Relaxed structures: Sn3GeO4

In Sn3GeO4, every Sn atom was replaced by Mg, Zn or Cd. Each began in the structure of Sn3GeO4, and the atoms and the lattice relaxed within its symmetry.

Sn3GeO4 (Cm), unstable to distortion according to a learned potential, relaxed in r2SCAN+rVV10 (VASP):
{"group": "Cm", "cell": {"a": 5.018, "b": 4.547, "c": 11.804, "beta": 91.12}, "sites": [["Ge", "2a", 0.0552, 0.5, 0.2752], ["O", "2a", 0.0067, 0.5, 0.9516], ["O", "2a", 0.0451, 0, 0.8265], ["O", "2a", 0.4272, 0.5, 0.3163], ["O", "2a", 0.4968, 0, 0.4372], ["Sn", "2a", 0.0946, 0, 0.0085], ["Sn", "2a", 0.418, 0.5, 0.4957], ["Sn", "2a", 0.4565, 0, 0.7721]]}

Mg3GeO4 (Cm), unstable to distortion according to a learned potential, relaxed in r2SCAN+rVV10 (VASP):
{"group": "Cm", "cell": {"a": 4.255, "b": 4.178, "c": 9.687, "beta": 101.28}, "sites": [["Ge", "2a", 0.3864, 0, 0.2799], ["Mg", "2a", 0.0491, 0.5, 0.7518], ["Mg", "2a", 0.1471, 0, 0.9737], ["Mg", "2a", 0.4526, 0.5, 0.5307], ["O", "2a", 0.0448, 0, 0.7425], ["O", "2a", 0.1444, 0.5, 0.9644], ["O", "2a", 0.3343, 0.5, 0.325], ["O", "2a", 0.4414, 0, 0.5151]]}

Zn3GeO4 (Cm), relaxed in r2SCAN+rVV10 (VASP):
{"group": "Cm", "cell": {"a": 5.699, "b": 3.292, "c": 10.463, "beta": 100.45}, "sites": [["Ge", "2a", 0.4853, 0.5, 0.7258], ["O", "2a", 0.0032, 0.5, 0.2807], ["O", "2a", 0.2523, 0.5, 0.0301], ["O", "2a", 0.3073, 0, 0.6917], ["O", "2a", 0.4207, 0.5, 0.531], ["Zn", "2a", 0.0639, 0, 0.9654], ["Zn", "2a", 0.0675, 0.5, 0.4712], ["Zn", "2a", 0.3168, 0.5, 0.2211]]}

Zn3GeO4 (started in Cm), relaxed in rev-vdW-DF2 (VASP) (doubtful: it relaxed to a cell whose proportions differ from the given one's by over 8%):
{"group": "R3m", "cell": {"a": 3.33, "c": 31.117}, "sites": [["Ge", "3a", 0, 0, 0.7559], ["O", "3a", 0, 0, 0.0782], ["O", "3a", 0, 0, 0.2738], ["O", "3a", 0, 0, 0.5236], ["O", "3a", 0, 0, 0.6906], ["Zn", "3a", 0, 0, 0.3376], ["Zn", "3a", 0, 0, 0.5876], ["Zn", "3a", 0, 0, 0.8359]]}

Cd3GeO4 (Cm), unstable to distortion according to a learned potential, relaxed in rev-vdW-DF2 (VASP):
{"group": "Cm", "cell": {"a": 4.653, "b": 4.5, "c": 10.862, "beta": 100.46}, "sites": [["Cd", "2a", 0.0602, 0.5, 0.7744], ["Cd", "2a", 0.1629, 0, 0.038], ["Cd", "2a", 0.4546, 0.5, 0.5176], ["Ge", "2a", 0.4022, 0, 0.2848], ["O", "2a", 0.0389, 0, 0.7242], ["O", "2a", 0.1502, 0.5, 0.9817], ["O", "2a", 0.3105, 0.5, 0.3017], ["O", "2a", 0.4204, 0, 0.4606]]}

Zn3GeO4 (Cm), held on the lattice of Sn3GeO4, relaxed in r2SCAN+rVV10 (VASP):
{"group": "Cm", "cell": {"a": 5.016, "b": 4.547, "c": 11.808, "beta": 91.1}, "sites": [["Ge", "2a", 0.047, 0.5, 0.3754], ["O", "2a", 0.0235, 0.5, 0.5493], ["O", "2a", 0.0391, 0, 0.7171], ["O", "2a", 0.423, 0.5, 0.398], ["O", "2a", 0.478, 0, 0.885], ["Zn", "2a", 0.0809, 0, 0.8836], ["Zn", "2a", 0.4495, 0.5, 0.559], ["Zn", "2a", 0.4589, 0, 0.7158]]}
